Relaxed structures: BaZn2AlGe

In BaZn2AlGe, every Al atom was replaced by Si or Sn. Each began in the structure of BaZn2AlGe, and the atoms and the lattice relaxed within its symmetry.

BaZn2AlGe (Imm2), relaxed in PBEsol (our DFT code):
{"group": "Imm2", "cell": {"a": 4.3, "b": 4.409, "c": 11.12}, "sites": [["Al", "2b", 0, 0.5, 0.7469], ["Ba", "2a", 0, 0, 0.9988], ["Ge", "2a", 0, 0, 0.3853], ["Zn", "2a", 0, 0, 0.6214], ["Zn", "2b", 0, 0.5, 0.2478]]}

BaZn2AlGe (Imm2), relaxed in LDA (Quantum ESPRESSO):
{"group": "Imm2", "cell": {"a": 4.261, "b": 4.356, "c": 10.954}, "sites": [["Al", "2b", 0, 0.5, 0.7467], ["Ba", "2a", 0, 0, 0.999], ["Ge", "2a", 0, 0, 0.3852], ["Zn", "2a", 0, 0, 0.622], ["Zn", "2b", 0, 0.5, 0.2473]]}

BaZn2AlGe (Imm2), relaxed in MS2 (VASP):
{"group": "Imm2", "cell": {"a": 4.303, "b": 4.435, "c": 11.203}, "sites": [["Al", "2b", 0, 0.5, 0.7476], ["Ba", "2a", 0, 0, 0.9991], ["Ge", "2a", 0, 0, 0.3844], ["Zn", "2a", 0, 0, 0.6218], ["Zn", "2b", 0, 0.5, 0.2474]]}

BaZn2AlGe (Imm2), relaxed in mBEEF (VASP):
{"group": "Imm2", "cell": {"a": 4.345, "b": 4.492, "c": 11.321}, "sites": [["Al", "2b", 0, 0.5, 0.7492], ["Ba", "2a", 0, 0, 0.0007], ["Ge", "2a", 0, 0, 0.3816], ["Zn", "2a", 0, 0, 0.6238], ["Zn", "2b", 0, 0.5, 0.245]]}

BaZn2SiGe (Imm2), relaxed in PBEsol (our DFT code):
{"group": "Imm2", "cell": {"a": 4.407, "b": 4.486, "c": 10.366}, "sites": [["Ba", "2a", 0, 0, 0.0021], ["Ge", "2a", 0, 0, 0.6206], ["Si", "2b", 0, 0.5, 0.7501], ["Zn", "2a", 0, 0, 0.3721], ["Zn", "2b", 0, 0.5, 0.2548]]}

BaZn2SiGe (Imm2), relaxed in LDA (Quantum ESPRESSO):
{"group": "Imm2", "cell": {"a": 4.359, "b": 4.441, "c": 10.237}, "sites": [["Ba", "2a", 0, 0, 0.0019], ["Ge", "2a", 0, 0, 0.6204], ["Si", "2b", 0, 0.5, 0.7506], ["Zn", "2a", 0, 0, 0.3717], ["Zn", "2b", 0, 0.5, 0.2551]]}

BaZn2SiGe (Imm2), relaxed in MS2 (VASP):
{"group": "Imm2", "cell": {"a": 4.431, "b": 4.505, "c": 10.418}, "sites": [["Ba", "2a", 0, 0, 0.0027], ["Ge", "2a", 0, 0, 0.6213], ["Si", "2b", 0, 0.5, 0.7502], ["Zn", "2a", 0, 0, 0.3707], ["Zn", "2b", 0, 0.5, 0.2548]]}

BaZn2SiGe (Imm2), relaxed in mBEEF (VASP):
{"group": "Imm2", "cell": {"a": 4.469, "b": 4.538, "c": 10.549}, "sites": [["Ba", "2a", 0, 0, 0.0016], ["Ge", "2a", 0, 0, 0.6238], ["Si", "2b", 0, 0.5, 0.749], ["Zn", "2a", 0, 0, 0.3706], ["Zn", "2b", 0, 0.5, 0.2547]]}

BaZn2SnGe (Imm2), relaxed in PBEsol (our DFT code):
{"group": "Imm2", "cell": {"a": 4.575, "b": 4.636, "c": 10.843}, "sites": [["Ba", "2a", 0, 0, 0.0031], ["Ge", "2a", 0, 0, 0.6106], ["Sn", "2b", 0, 0.5, 0.7513], ["Zn", "2a", 0, 0, 0.3791], ["Zn", "2b", 0, 0.5, 0.2555]]}

BaZn2SnGe (Imm2), relaxed in mBEEF (VASP):
{"group": "Imm2", "cell": {"a": 4.641, "b": 4.728, "c": 10.979}, "sites": [["Ba", "2a", 0, 0, 0.0018], ["Ge", "2a", 0, 0, 0.6123], ["Sn", "2b", 0, 0.5, 0.7495], ["Zn", "2a", 0, 0, 0.3785], ["Zn", "2b", 0, 0.5, 0.2577]]}

BaZn2SiGe (Imm2), held on the lattice of BaZn2AlGe, relaxed in r2SCAN (our DFT code):
{"group": "Imm2", "cell": {"a": 4.331, "b": 4.459, "c": 11.297}, "sites": [["Ba", "2a", 0, 0, 0.9987], ["Ge", "2a", 0, 0, 0.3758], ["Si", "2b", 0, 0.5, 0.7484], ["Zn", "2a", 0, 0, 0.6316], ["Zn", "2b", 0, 0.5, 0.2458]]}

BaZn2SiGe (Imm2), held on the lattice of BaZn2AlGe, relaxed in PBEsol (our DFT code):
{"group": "Imm2", "cell": {"a": 4.3, "b": 4.409, "c": 11.12}, "sites": [["Ba", "2a", 0, 0, 0.9983], ["Ge", "2a", 0, 0, 0.3786], ["Si", "2b", 0, 0.5, 0.7483], ["Zn", "2a", 0, 0, 0.6285], ["Zn", "2b", 0, 0.5, 0.2466]]}

BaZn2SiGe (Imm2), held on the lattice of BaZn2AlGe, relaxed in mBEEF (VASP):
{"group": "Imm2", "cell": {"a": 4.345, "b": 4.492, "c": 11.321}, "sites": [["Ba", "2a", 0, 0, 0.0002], ["Ge", "2a", 0, 0, 0.375], ["Si", "2b", 0, 0.5, 0.7501], ["Zn", "2a", 0, 0, 0.6302], ["Zn", "2b", 0, 0.5, 0.2448]]}
